Relaxed structures: AuCu2SbS4

In AuCu2SbS4, a fraction x of the Au atoms was replaced by Hg. Every composition used one cell of 16 atoms with 2 of these sites, and the atoms and the lattice relaxed.

AuCu2SbS4 (Fmm2), relaxed in r2SCAN (VASP):
{"group": "Fmm2", "cell": {"a": 7.813, "b": 7.817, "c": 10.814}, "sites": [["Au", "4a", 0, 0, 0.0002], ["Cu", "8b", 0.25, 0.25, 0.2498], ["S", "8c", 0, 0.2453, 0.3615], ["S", "8d", 0.2453, 0, 0.6386], ["Sb", "4a", 0, 0, 0.5]]}

AuCu2SbS4 (Fmm2), relaxed in PBEsol (GPAW):
{"group": "Fmm2", "cell": {"a": 7.754, "b": 7.756, "c": 10.812}, "sites": [["Au", "4a", 0, 0, 0.9998], ["Cu", "8b", 0.25, 0.25, 0.25], ["S", "8c", 0, 0.2487, 0.3601], ["S", "8d", 0.2487, 0, 0.64], ["Sb", "4a", 0, 0, 0.5]]}

HgAuCu4Sb2S8 (Amm2), relaxed in PBEsol (GPAW):
{"group": "Amm2", "cell": {"a": 7.809, "b": 7.827, "c": 10.952}, "sites": [["Au", "2b", 0.5, 0, 0.4975], ["Cu", "8f", 0.253, 0.2494, 0.25], ["Hg", "2a", 0, 0, 0.0027], ["S", "4c", 0.2545, 0, 0.3555], ["S", "4c", 0.2559, 0, 0.8577], ["S", "4d", 0, 0.2417, 0.6451], ["S", "4e", 0.5, 0.2417, 0.6414], ["Sb", "2a", 0, 0, 0.4928], ["Sb", "2b", 0.5, 0, 0.0078]]}

HgCu2SbS4 (Fmm2), relaxed in r2SCAN (VASP):
{"group": "Fmm2", "cell": {"a": 7.925, "b": 7.933, "c": 11.197}, "sites": [["Cu", "8b", 0.25, 0.25, 0.2499], ["Hg", "4a", 0, 0, 0.0001], ["S", "8c", 0, 0.2487, 0.354], ["S", "8d", 0.2484, 0, 0.6461], ["Sb", "4a", 0, 0, 0.4999]]}

HgCu2SbS4 (Fmm2), relaxed in PBEsol (GPAW):
{"group": "Fmm2", "cell": {"a": 7.874, "b": 7.875, "c": 11.119}, "sites": [["Cu", "8b", 0.25, 0.25, 0.25], ["Hg", "4a", 0, 0, 0.0001], ["S", "8c", 0, 0.2497, 0.3534], ["S", "8d", 0.2493, 0, 0.6466], ["Sb", "4a", 0, 0, 0.4998]]}
